Relaxed structures: Sr2ZrRuO6

Biaxial strain was applied to Sr2ZrRuO6 in the (001) plane. Positive strain is tensile. The atoms and the rest of the lattice relaxed, so that the only stress is the imposed one.

Sr2ZrRuO6 (I4/m), +1.2% biaxial strain in the (001) plane, spin-polarized, relaxed in r2SCAN (VASP):
{"group": "I4/m", "cell": {"a": 5.735, "c": 8.065}, "sites": [["O", "4e", 0, 0, 0.2447], ["O", "8h", 0.2104, 0.7217, 0], ["Ru", "2a", 0, 0, 0], ["Sr", "4d", 0, 0.5, 0.25], ["Zr", "2b", 0, 0, 0.5]]}

Sr2ZrRuO6 (I4/m), +1.2% biaxial strain in the (001) plane, spin-polarized, relaxed in PBEsol (GPAW):
{"group": "I4/m", "cell": {"a": 5.696, "c": 8.006}, "sites": [["O", "4e", 0, 0, 0.2446], ["O", "8h", 0.2105, 0.7222, 0], ["Ru", "2a", 0, 0, 0], ["Sr", "4d", 0, 0.5, 0.25], ["Zr", "2b", 0, 0, 0.5]]}

Sr2ZrRuO6 (I4/m), +2.4% biaxial strain in the (001) plane, spin-polarized, relaxed in r2SCAN (VASP):
{"group": "I4/m", "cell": {"a": 5.803, "c": 8.008}, "sites": [["O", "4e", 0, 0, 0.2442], ["O", "8h", 0.2157, 0.7262, 0], ["Ru", "2a", 0, 0, 0], ["Sr", "4d", 0, 0.5, 0.25], ["Zr", "2b", 0, 0, 0.5]]}

Sr2ZrRuO6 (I4/m), +2.4% biaxial strain in the (001) plane, spin-polarized, relaxed in PBEsol (GPAW):
{"group": "I4/m", "cell": {"a": 5.763, "c": 7.96}, "sites": [["O", "4e", 0, 0, 0.2447], ["O", "8h", 0.2156, 0.7274, 0], ["Ru", "2a", 0, 0, 0], ["Sr", "4d", 0, 0.5, 0.25], ["Zr", "2b", 0, 0, 0.5]]}

Sr2ZrRuO6 (I4/m), +3.6% biaxial strain in the (001) plane, spin-polarized, relaxed in r2SCAN (VASP):
{"group": "I4/m", "cell": {"a": 5.871, "c": 7.953}, "sites": [["O", "4e", 0, 0, 0.2433], ["O", "8h", 0.2202, 0.7289, 0], ["Ru", "2a", 0, 0, 0], ["Sr", "4d", 0, 0.5, 0.25], ["Zr", "2b", 0, 0, 0.5]]}

Sr2ZrRuO6 (I4/m), +3.6% biaxial strain in the (001) plane, spin-polarized, relaxed in PBEsol (GPAW):
{"group": "I4/m", "cell": {"a": 5.831, "c": 7.915}, "sites": [["O", "4e", 0, 0, 0.2446], ["O", "8h", 0.2204, 0.7322, 0], ["Ru", "2a", 0, 0, 0], ["Sr", "4d", 0, 0.5, 0.25], ["Zr", "2b", 0, 0, 0.5]]}

Sr2ZrRuO6 (I4/m), +3.6% biaxial strain in the (001) plane, other dimensions held, spin-polarized, relaxed in r2SCAN (VASP):
{"group": "I4/m", "cell": {"a": 5.871, "c": 8.123}, "sites": [["O", "4e", 0, 0, 0.244], ["O", "8h", 0.2188, 0.7286, 0], ["Ru", "2a", 0, 0, 0], ["Sr", "4d", 0, 0.5, 0.25], ["Zr", "2b", 0, 0, 0.5]]}

Sr2ZrRuO6 (I4/m), +3.6% biaxial strain in the (001) plane, other dimensions held, spin-polarized, relaxed in PBEsol (GPAW):
{"group": "I4/m", "cell": {"a": 5.831, "c": 8.058}, "sites": [["O", "4e", 0, 0, 0.2447], ["O", "8h", 0.2192, 0.7308, 0], ["Ru", "2a", 0, 0, 0], ["Sr", "4d", 0, 0.5, 0.25], ["Zr", "2b", 0, 0, 0.5]]}
